Cubic Ni3AgIn4 from first principles

Ni3AgIn4 was derived from Au3AgSn4 (R3; itself made from AuSn by substitution) by replacing Sn by In, then replacing Au by Ni.

How was it computed?
PBEsol: plane-wave DFT (GPAW), gave the structure
PET-OMat-S: machine-learned potential, relaxed for itself

Computing times, on virtual CPUs of a shared Intel Xeon server
Method | k-points | One run
PBEsol (GPAW) | 7×7×7 | 1.8 min on 2 CPUs
r2SCAN (VASP) | 7×7×7 | not given
PET-OMat-S | n/a | under 1 s on 1 CPU
One run is the wall time to compute the 8-atom cell from scratch, at fixed geometry with those k-points, plus any analysis of its bands, orbitals and charges, which differs between methods.

The cell's proportions changed by 49% as it relaxed. The properties listed below are for a state with no moment on Ni. The density of states is a broadened average over interpolated bands, and can be 20% or more from the value at the Fermi level itself.

Where are the atoms?
The crystal is cubic (Im-3m). Its primitive cell in extended XYZ format, in Å:
8
Lattice="4.4829 2.5882 1.8301 -4.4829 2.5882 1.8301 0 -5.1764 1.8301" pbc="T T T"
Ag 0 0 1.373
In -2.241 1.294 2.288
In 0 0 4.118
In 0 -2.588 2.288
In 2.241 1.294 2.288
Ni 2.241 -1.294 3.203
Ni 0 2.588 3.203
Ni -2.241 -1.294 3.203

What does the calculation predict?
Formation energy (eV/atom): PBEsol gives −0.055, PET-OMat-S gives −0.006
Volume per atom (Å³): PBEsol gives 15.93, PET-OMat-S gives 16.79
Bulk modulus (GPa): PET-OMat-S gives 100
Density of states at E_F (states/eV per atom): PBEsol gives 0.33

It has no band gap in PBEsol, and the states at the Fermi level are mainly Ni d. BLYP in the program VASP has no result, as its relaxation didn't settle in 14 steps.

What is known of its stability?
At 0 K, PET-OMat-S finds no imaginary vibration in a supercell of 64 atoms.